Relaxed structures: TaW2CN2

Films of TaW2CN2 with (010) faces were cut to different thicknesses. Each has the bulk's composition, and bare surfaces. Indices refer to the conventional cell of the ordered crystal (Amm2). On the hexagonal axes of the simpler crystal in which C and N aren't told apart, (010) is of the type {10-10}. The in-plane lattice was held at the bulk's, and all atoms relaxed.

TaW2CN2 (Amm2), relaxed in PBE (VASP):
{"group": "Amm2", "cell": {"a": 2.858, "b": 8.783, "c": 5.076}, "sites": [["C", "2a", 0, 0, 0.0045], ["N", "4d", 0, 0.1678, 0.499], ["Ta", "2b", 0.5, 0, 0.6665], ["W", "4e", 0.5, 0.1658, 0.1655]]}

The (010) surface of TaW2CN2 (Amm2), 4.4 Å film, relaxed in PBE (VASP):
6
Lattice="5.0756 0 0 0 2.8583 0 0 0 15.9472" pbc="T T F"
N 0.116 0 6.62
W 1.583 1.429 6.627
C 2.526 0 7.974
Ta 4.228 1.429 7.974
N 0.116 0 9.327
W 1.583 1.429 9.321

The (010) surface of TaW2CN2 (Amm2), 8.8 Å film, relaxed in PBE (VASP):
12
Lattice="5.0756 0 0 0 2.8583 0 0 0 20.3385" pbc="T T F"
N 0.134 0 6.622
W 1.593 1.429 6.666
Ta 4.213 1.429 7.92
C 2.526 0 7.999
N 5.066 0 9.44
W 1.694 1.429 9.454
N 2.529 0 10.898
W 4.231 1.429 10.884
C 5.064 0 12.339
Ta 1.675 1.429 12.418
N 2.672 0 13.716
W 4.131 1.429 13.673

The (010) surface of TaW2CN2 (Amm2), 13.2 Å film, relaxed in PBE (VASP):
18
Lattice="5.0756 0 0 0 2.8583 0 0 0 24.7297" pbc="T T F"
N 0.13 0 6.63
W 1.589 1.429 6.668
Ta 4.214 1.429 7.925
C 2.528 0 7.996
W 1.697 1.429 9.439
N 5.064 0 9.458
N 2.547 0 10.902
W 4.234 1.429 10.898
C 5.057 0 12.365
Ta 1.691 1.429 12.365
N 2.547 0 13.828
W 4.234 1.429 13.832
N 5.064 0 15.272
W 1.697 1.429 15.291
C 2.528 0 16.733
Ta 4.214 1.429 16.804
N 0.13 0 18.099
W 1.589 1.429 18.062

The (010) surface of TaW2CN2 (Amm2), 17.6 Å film, relaxed in PBE (VASP):
24
Lattice="5.0756 0 0 0 2.8583 0 0 0 29.121" pbc="T T F"
N 0.126 0 6.631
W 1.585 1.429 6.671
Ta 4.212 1.429 7.928
C 2.525 0 7.998
W 1.695 1.429 9.441
N 5.061 0 9.458
N 2.545 0 10.904
W 4.235 1.429 10.896
C 5.059 0 12.363
Ta 1.696 1.429 12.372
N 2.548 0 13.843
W 4.242 1.429 13.819
N 0.01 0 15.278
W 1.704 1.429 15.302
Ta 4.234 1.429 16.749
C 2.521 0 16.758
N 0.007 0 18.217
W 1.697 1.429 18.225
N 2.523 0 19.662
W 4.233 1.429 19.68
C 5.063 0 21.123
Ta 1.674 1.429 21.193
W 4.123 1.429 22.45
N 2.664 0 22.49
